Relaxed structures from a DFT study of interstitial P in SiO2 (P3221)

They can include metastable forms and reference structures, such as a clean host or a free molecule. Learned potentials proposed many of the starting structures, and made any amorphous part.

A periodic cell (O48PSi24, charge -2, atomic moments summing to 0.6 μB), relaxed in r2SCAN:
73
Lattice="-4.9196 -8.521 0 -9.8392 0 0 0 0 -10.8317" pbc="T T T"
Si -3.816 -6.321 -10.759
Si -8.796 -6.182 -10.757
Si -1.067 -1.732 -10.766
O -7.164 -5.988 -10.297
O -4.644 -1.848 -10.31
O -9.551 -1.484 -9.939
O -4.89 -7.005 -9.771
O -12.483 -5.915 -9.792
O -2.15 -2.435 -9.776
O -7.114 -2.525 -9.701
Si -10.946 -6.451 -9.308
O -9.222 -6.542 -9.16
Si -6.27 -6.52 -9.105
Si -3.624 -2.286 -9.136
Si -8.511 -2.224 -8.952
O -11.406 -7.921 -8.601
O -4.118 -3.667 -8.484
O -9.111 -3.586 -8.372
O -6.764 -7.843 -8.314
O -11.036 -5.37 -7.98
O -6.02 -5.375 -7.953
O -3.633 -1.194 -7.945
O -8.247 -1.211 -7.738
Si -12.245 -8.462 -7.356
Si -10.054 -4.338 -7.291
Si -5.047 -4.273 -7.313
Si -2.76 -0.042 -7.229
O -13.281 -7.385 -6.73
O -5.89 -3.077 -6.615
O -10.954 -3.207 -6.539
O -8.665 -7.569 -6.447
O -4.111 -4.906 -6.151
O -6.365 -0.501 -6.161
O -9.087 -4.973 -6.145
O -1.777 -0.709 -6.119
Si -13.393 -6.298 -5.555
Si -5.986 -1.915 -5.489
Si -8.602 -6.325 -5.43
Si -1.194 -2.044 -5.435
O -11.929 -6.115 -4.915
O -7.074 -6.142 -4.935
O -9.577 -1.728 -4.822
O -4.577 -1.724 -4.726
O -4.589 -6.8 -4.404
O -7.084 -2.372 -4.397
O -2.156 -2.504 -4.216
O -9.516 -6.681 -4.148
Si -6.047 -6.538 -3.752
Si -8.522 -2.199 -3.691
Si -11.038 -6.535 -3.604
Si -3.586 -2.192 -3.536
O -11.526 -7.994 -3.058
O -6.517 -7.866 -2.972
O -8.953 -3.608 -3.039
O -4.152 -3.529 -2.85
O -6.018 -5.309 -2.718
O -8.486 -1.095 -2.518
O -3.455 -1.049 -2.409
P -11.57 -5.186 -2.036
Si -12.459 -8.502 -1.83
Si -7.506 -8.351 -1.768
Si -5.183 -4.263 -1.836
Si -9.811 -4.012 -1.701
O -8.443 -7.2 -1.229
O -6.157 -3.126 -1.247
O -10.523 -2.633 -1.195
O -13.396 -7.394 -1.139
O -6.643 -0.659 -0.683
O -4.467 -4.986 -0.603
O -8.853 -4.61 -0.562
O -1.697 -0.38 -0.528
O -10.506 -6.469 -0.137
Si -6.14 -2.04 -0.055
